Crystal record: SrTiNi2As2 (R3m)

This crystal was modelled from SrTiNi2Sb2 (R3m; itself made from LuNiSb by substitution) by replacing Sb by As.

Method
We optimised the atoms and lattice with plane-wave PBEsol in VASP, keeping the symmetry. For comparison we relaxed it with the machine-learned potential PET-OMat-S.

Computing times, on virtual CPUs of a shared server
Method | k-points | One run
PBEsol (VASP) | 11×11×11 | 2.8 min on 2 CPUs
PET-OMat-S | n/a | under 1 s on 1 CPU
One run is the wall time to compute the 6-atom cell from scratch, at fixed geometry with those k-points, plus any analysis of its bands, orbitals and charges, which differs between methods.

The density of states is a broadened average over interpolated bands, and can be 20% or more from the value at the Fermi level itself. The properties listed below are for a state with no moment on Ni.

Properties
Property | Method and value
Formation energy (eV/atom) | PBEsol gives −0.706, PET-OMat-S gives −0.669
Volume per atom (Å³) | PBEsol gives 18.04, PET-OMat-S gives 18.78
Bulk modulus (GPa) | PET-OMat-S gives 82
Density of states at E_F (states/eV per atom) | PBEsol gives 0.35

It has no band gap in PBEsol, and the states at the Fermi level are mainly Ni d and Ti d.

Stability
At 0 K, PET-OMat-S finds no imaginary vibration in a supercell of 24 atoms.

Structure
The crystal is trigonal (R3m). Its primitive cell in JSON:
{"lattice_angstrom": [[2.0141, -3.4885, 0.0], [-4.0281, 0.0, 0.0], [0.0, 2.3256, -7.7027]], "species": ["Ti", "Ni", "Ni", "Sr", "As", "As"], "fractional": [[0.4964, 0.2482, 0.7445], [0.3065, 0.1533, 0.4598], [0.2284, 0.6142, 0.8427], [0.4886, 0.7443, 0.2329], [0.9633, 0.9817, 0.945], [0.0168, 0.5084, 0.5252]]}